Relaxed structures: TaVN2

In TaVN2 at 2.5 GPa, every Ta atom was replaced by Zr, Mo or W. Each began in the structure of TaVN2, and the atoms and the lattice relaxed at 2.5 GPa within its symmetry.

ZrVN2 (P4/mmm), at 2.5 GPa, spin-polarized, relaxed in PBEsol (VASP):
{"group": "P4/mmm", "cell": {"a": 3.076, "c": 4.353}, "sites": [["N", "1a", 0, 0, 0], ["N", "1d", 0.5, 0.5, 0.5], ["V", "1b", 0, 0, 0.5], ["Zr", "1c", 0.5, 0.5, 0]]}

MoVN2 (P4/mmm), at 2.5 GPa, relaxed in PBEsol (VASP):
{"group": "P4/mmm", "cell": {"a": 2.966, "c": 4.175}, "sites": [["Mo", "1c", 0.5, 0.5, 0], ["N", "1a", 0, 0, 0], ["N", "1d", 0.5, 0.5, 0.5], ["V", "1b", 0, 0, 0.5]]}

WVN2 (P4/mmm), at 2.5 GPa, relaxed in PBEsol (VASP):
{"group": "P4/mmm", "cell": {"a": 2.98, "c": 4.175}, "sites": [["N", "1a", 0, 0, 0], ["N", "1d", 0.5, 0.5, 0.5], ["V", "1b", 0, 0, 0.5], ["W", "1c", 0.5, 0.5, 0]]}
